PtPdSi2 (Pmn21)

The starting structure is that of PtSi (Pnma), with half of the Pt replaced by Pd in one ordered arrangement.

How was it computed?
Structure relaxed by LDA in the program VASP. Relaxed separately: the machine-learned potential MACE-MPA-0.

Computing times, on virtual CPUs of a shared server
Method | k-points | One run
LDA (VASP) | 10×6×6 | 2.5 min on 1 CPU
MACE-MPA-0 | n/a | under 1 s on 1 CPU
One run is the wall time to compute the 8-atom cell from scratch, at fixed geometry with those k-points, plus any analysis of its bands, orbitals and charges, which differs between methods.

The density of states is a broadened average over interpolated bands, and can be 20% or more from the value at the Fermi level itself.

Where are the atoms?
{"space_group": "Pmn21 (No. 31)", "abc_angstrom": [3.527, 5.542, 5.956], "angles": [90, 90, 90], "sites": [["Si", "2a", 0, 0.9318, 0.4192], ["Si", "2a", 0, 0.4266, 0.0804], ["Pd", "2a", 0, 0.253, 0.6914], ["Pt", "2a", 0, 0.7518, 0.8089]]}

What is known of its stability?
At 0 K, LDA finds no imaginary vibration at the zone centre.

What does the calculation predict?
Property | LDA | MACE-MPA-0
Formation energy (eV/atom) | −0.694 | −0.630
Volume per atom (Å³) | 14.55 | 14.95
Bulk modulus (GPa) | n/a | 165
Density of states at E_F (states/eV per atom) | 0.23 | n/a
Highest phonon at Γ (cm⁻¹) | 408 | 349

It has no band gap in LDA. Local-orbital vdW-DF in the program SIESTA disagrees on the formation energy, giving −0.426 eV/atom.